Relaxed structures: V3C2

In V3C2, one V atom in 18 (4-fold site) was replaced by Ti or Fe. All runs used one cell of 30 atoms, in which the atoms and the lattice relaxed.

V3C2 (Cmcm), relaxed in r2SCAN+rVV10:
{"group": "Cmcm", "cell": {"a": 2.915, "b": 9.358, "c": 7.071}, "sites": [["C", "4a", 0, 0, 0], ["C", "4c", 0, 0.2626, 0.75], ["V", "4c", 0, 0.0891, 0.25], ["V", "8f", 0, 0.3601, 0.0719]]}

V3C2 (Cmcm), relaxed in HSE06:
{"group": "Cmcm", "cell": {"a": 2.904, "b": 9.323, "c": 7.001}, "sites": [["C", "4a", 0, 0, 0], ["C", "4c", 0, 0.2635, 0.75], ["V", "4c", 0, 0.0891, 0.25], ["V", "8f", 0, 0.3606, 0.073]]}

Ti substituting for V (4-fold site) in V3C2 (Cmcm), 1 in 18, relaxed in r2SCAN:
{"group": "Amm2", "cell": {"a": 7.138, "b": 8.767, "c": 9.384}, "sites": [["C", "2a", 0, 0, 0.0735], ["C", "2b", 0.5, 0, 0.5962], ["C", "4c", 0.2566, 0, 0.3304], ["C", "4d", 0, 0.1693, 0.5744], ["C", "4e", 0.5, 0.1675, 0.096], ["C", "8f", 0.2497, 0.1667, 0.8339], ["Ti", "2a", 0, 0, 0.4172], ["V", "2b", 0.5, 0, 0.2404], ["V", "4c", 0.1763, 0, 0.695], ["V", "4c", 0.322, 0, 0.9723], ["V", "4d", 0, 0.1661, 0.924], ["V", "4e", 0.5, 0.1653, 0.7449], ["V", "8f", 0.181, 0.1681, 0.1932], ["V", "8f", 0.3256, 0.1662, 0.4726]]}

Ti substituting for V (4-fold site) in V3C2 (Cmcm), 1 in 18, relaxed in PBEsol:
{"group": "Amm2", "cell": {"a": 7.109, "b": 8.706, "c": 9.302}, "sites": [["C", "2a", 0, 0, 0.0762], ["C", "2b", 0.5, 0, 0.594], ["C", "4c", 0.2564, 0, 0.3306], ["C", "4d", 0, 0.1691, 0.5765], ["C", "4e", 0.5, 0.1675, 0.0936], ["C", "8f", 0.2497, 0.1666, 0.8339], ["Ti", "2a", 0, 0, 0.4173], ["V", "2b", 0.5, 0, 0.2406], ["V", "4c", 0.1781, 0, 0.6948], ["V", "4c", 0.3207, 0, 0.9725], ["V", "4d", 0, 0.1658, 0.9238], ["V", "4e", 0.5, 0.1655, 0.7449], ["V", "8f", 0.1821, 0.168, 0.193], ["V", "8f", 0.3239, 0.1662, 0.4726]]}

Ti substituting for V (4-fold site) in V3C2 (Cmcm), 1 in 18, relaxed in r2SCAN+rVV10:
{"group": "Amm2", "cell": {"a": 7.127, "b": 8.752, "c": 9.362}, "sites": [["C", "2a", 0, 0, 0.0737], ["C", "2b", 0.5, 0, 0.5961], ["C", "4c", 0.2566, 0, 0.3304], ["C", "4d", 0, 0.1693, 0.5745], ["C", "4e", 0.5, 0.1675, 0.0959], ["C", "8f", 0.2497, 0.1667, 0.8339], ["Ti", "2a", 0, 0, 0.4169], ["V", "2b", 0.5, 0, 0.2407], ["V", "4c", 0.1765, 0, 0.6947], ["V", "4c", 0.3218, 0, 0.9725], ["V", "4d", 0, 0.166, 0.9237], ["V", "4e", 0.5, 0.1653, 0.7452], ["V", "8f", 0.1813, 0.1681, 0.1929], ["V", "8f", 0.3253, 0.1662, 0.4728]]}

Ti substituting for V (4-fold site) in V3C2 (Cmcm), 1 in 18, relaxed in HSE06:
{"group": "Amm2", "cell": {"a": 7.063, "b": 8.719, "c": 9.324}, "sites": [["C", "2a", 0, 0, 0.0723], ["C", "2b", 0.5, 0, 0.5967], ["C", "4c", 0.2565, 0, 0.3298], ["C", "4d", 0, 0.1695, 0.5739], ["C", "4e", 0.5, 0.1676, 0.0971], ["C", "8f", 0.2497, 0.1667, 0.834], ["Ti", "2a", 0, 0, 0.4166], ["V", "2b", 0.5, 0, 0.2405], ["V", "4c", 0.1748, 0, 0.6954], ["V", "4c", 0.3224, 0, 0.9721], ["V", "4d", 0, 0.1664, 0.9238], ["V", "4e", 0.5, 0.165, 0.7453], ["V", "8f", 0.181, 0.1684, 0.1933], ["V", "8f", 0.3271, 0.166, 0.4724]]}

Ti substituting for V (4-fold site) in V3C2 (Cmcm), 1 in 18, relaxed in HISS:
{"group": "Amm2", "cell": {"a": 7.015, "b": 8.683, "c": 9.3}, "sites": [["C", "2a", 0, 0, 0.0705], ["C", "2b", 0.5, 0, 0.5986], ["C", "4c", 0.2566, 0, 0.3296], ["C", "4d", 0, 0.1697, 0.5724], ["C", "4e", 0.5, 0.1675, 0.0987], ["C", "8f", 0.2496, 0.1668, 0.8339], ["Ti", "2a", 0, 0, 0.416], ["V", "2b", 0.5, 0, 0.241], ["V", "4c", 0.1731, 0, 0.6953], ["V", "4c", 0.3239, 0, 0.9722], ["V", "4d", 0, 0.1666, 0.9232], ["V", "4e", 0.5, 0.165, 0.746], ["V", "8f", 0.18, 0.1685, 0.1931], ["V", "8f", 0.3289, 0.1661, 0.4728]]}

Fe substituting for V (4-fold site) in V3C2 (Cmcm), 1 in 18, relaxed in r2SCAN:
{"group": "Amm2", "cell": {"a": 7.044, "b": 8.713, "c": 9.395}, "sites": [["C", "2a", 0, 0, 0.0706], ["C", "2b", 0.5, 0, 0.5949], ["C", "4c", 0.2411, 0, 0.335], ["C", "4d", 0, 0.1666, 0.5699], ["C", "4e", 0.5, 0.1668, 0.0944], ["C", "8f", 0.2491, 0.1668, 0.8325], ["Fe", "2a", 0, 0, 0.4323], ["V", "2b", 0.5, 0, 0.2432], ["V", "4c", 0.1792, 0, 0.6906], ["V", "4c", 0.3224, 0, 0.9729], ["V", "4d", 0, 0.167, 0.924], ["V", "4e", 0.5, 0.1679, 0.7431], ["V", "8f", 0.1759, 0.1659, 0.1943], ["V", "8f", 0.319, 0.1656, 0.4731]]}

Fe substituting for V (4-fold site) in V3C2 (Cmcm), 1 in 18, relaxed in PBEsol:
{"group": "Amm2", "cell": {"a": 7.012, "b": 8.657, "c": 9.316}, "sites": [["C", "2a", 0, 0, 0.0721], ["C", "2b", 0.5, 0, 0.5927], ["C", "4c", 0.2401, 0, 0.335], ["C", "4d", 0, 0.1667, 0.5725], ["C", "4e", 0.5, 0.1666, 0.0924], ["C", "8f", 0.2492, 0.1667, 0.8324], ["Fe", "2a", 0, 0, 0.433], ["V", "2b", 0.5, 0, 0.244], ["V", "4c", 0.1807, 0, 0.6908], ["V", "4c", 0.3211, 0, 0.9731], ["V", "4d", 0, 0.1671, 0.9237], ["V", "4e", 0.5, 0.1677, 0.7432], ["V", "8f", 0.1785, 0.166, 0.1935], ["V", "8f", 0.3179, 0.166, 0.4733]]}

Fe substituting for V (4-fold site) in V3C2 (Cmcm), 1 in 18, relaxed in r2SCAN+rVV10:
{"group": "Amm2", "cell": {"a": 7.032, "b": 8.697, "c": 9.373}, "sites": [["C", "2a", 0, 0, 0.0706], ["C", "2b", 0.5, 0, 0.5949], ["C", "4c", 0.241, 0, 0.335], ["C", "4d", 0, 0.1665, 0.5701], ["C", "4e", 0.5, 0.1668, 0.0943], ["C", "8f", 0.2491, 0.1668, 0.8325], ["Fe", "2a", 0, 0, 0.4319], ["V", "2b", 0.5, 0, 0.2437], ["V", "4c", 0.1794, 0, 0.6904], ["V", "4c", 0.3223, 0, 0.9731], ["V", "4d", 0, 0.167, 0.9236], ["V", "4e", 0.5, 0.168, 0.7434], ["V", "8f", 0.1761, 0.1659, 0.194], ["V", "8f", 0.3189, 0.1656, 0.4733]]}

Fe substituting for V (4-fold site) in V3C2 (Cmcm), 1 in 18, relaxed in HSE06:
{"group": "Amm2", "cell": {"a": 6.977, "b": 8.649, "c": 9.342}, "sites": [["C", "2a", 0, 0, 0.0708], ["C", "2b", 0.5, 0, 0.5963], ["C", "4c", 0.243, 0, 0.3347], ["C", "4d", 0, 0.1664, 0.5687], ["C", "4e", 0.5, 0.1672, 0.0951], ["C", "8f", 0.2488, 0.1666, 0.8325], ["Fe", "2a", 0, 0, 0.4289], ["V", "2b", 0.5, 0, 0.2419], ["V", "4c", 0.1781, 0, 0.6904], ["V", "4c", 0.3235, 0, 0.9727], ["V", "4d", 0, 0.1666, 0.9242], ["V", "4e", 0.5, 0.1679, 0.7438], ["V", "8f", 0.1745, 0.1659, 0.1953], ["V", "8f", 0.32, 0.1653, 0.473]]}

Fe substituting for V (4-fold site) in V3C2 (Cmcm), 1 in 18, relaxed in HISS:
{"group": "Amm2", "cell": {"a": 6.935, "b": 8.606, "c": 9.327}, "sites": [["C", "2a", 0, 0, 0.0698], ["C", "2b", 0.5, 0, 0.5982], ["C", "4c", 0.244, 0, 0.3339], ["C", "4d", 0, 0.1667, 0.5674], ["C", "4e", 0.5, 0.1672, 0.097], ["C", "8f", 0.2487, 0.1667, 0.8327], ["Fe", "2a", 0, 0, 0.4263], ["V", "2b", 0.5, 0, 0.2416], ["V", "4c", 0.1757, 0, 0.6904], ["V", "4c", 0.3245, 0, 0.9725], ["V", "4d", 0, 0.1666, 0.9242], ["V", "4e", 0.5, 0.1677, 0.7445], ["V", "8f", 0.1728, 0.166, 0.1956], ["V", "8f", 0.3228, 0.1649, 0.4728]]}
